Tetragonal C5SnN8 from first principles

C5SnN8 was built from Ge5SiN8 (I-4; itself made from Ge3N4 by substitution) by replacing Ge by C, then replacing Si by Sn.

Method
The geometry is from PBEsol (VASP, 520 eV cutoff) under symmetry constraints. Single-point runs followed with the hybrid HSE06@PBE (GPAW). Values from the machine-learned potential PET-OMat-S follow a separate relaxation.

Computing times, on virtual CPUs of a shared server
Method | k-points | One run
PBEsol (VASP) | 6×6×6 | not given
HSE06@PBE (GPAW) | 3×3×3 | 3.8 min on 2 CPUs
PET-OMat-S | n/a | under 1 s on 1 CPU
One run is the wall time to compute the 14-atom cell from scratch, at fixed geometry with those k-points, plus any analysis of its bands, orbitals and charges, which differs between methods.

A machine-learned potential finds that this structure, once disturbed, distorts and gains at least 36 meV per atom. The HSE06@PBE k-mesh misses a band edge, which was reached by a step of 0.31 eV along the PBEsol bands. The formation energy's elemental references include diamond-cubic C. In PBEsol, the conduction edge lies off the points of symmetry and was only roughly located, which at times puts the electron mass 10% or more off.

Structure
The crystal is tetragonal (I-4). Its primitive cell in POSCAR format:
C5SnN8
1.0
-3.3145 -3.3145 2.7822
3.3145 3.3145 2.7822
-3.3145 3.3145 -2.7822
N Sn C
8 1 5
Direct
0.097 0.7842 0.679
0.5804 0.3549 0.3064
0.726 0.4196 0.7745
0.6451 0.9515 0.2255
0.2158 0.8948 0.3128
0.0485 0.274 0.6936
0.582 0.903 0.6872
0.1052 0.418 0.321
0.5 0.5 0
0.4439 0.0317 0.2507
0.25 0.75 0.5
0.781 0.1932 0.7493
0.9683 0.219 0.4122
0.8068 0.5561 0.5878

Properties
Method | Band gap (eV) | Formation energy (eV/atom) | Volume per atom (Å³) | Harmonic-mean electron mass (m_e)
PBEsol | 1.03 | 0.458 | 8.73 | 1.214
HSE06@PBE | 2.10 | n/a | n/a | n/a
PET-OMat-S | n/a | 0.559 | 9.03 | n/a

In PBEsol the gap is indirect; the valence edge is mainly N p; the conduction edge is mainly N p and C p.

Stability
At 0 K, PET-OMat-S finds almost no stiffness against one strain. In PBEsol it is unstable against its elements.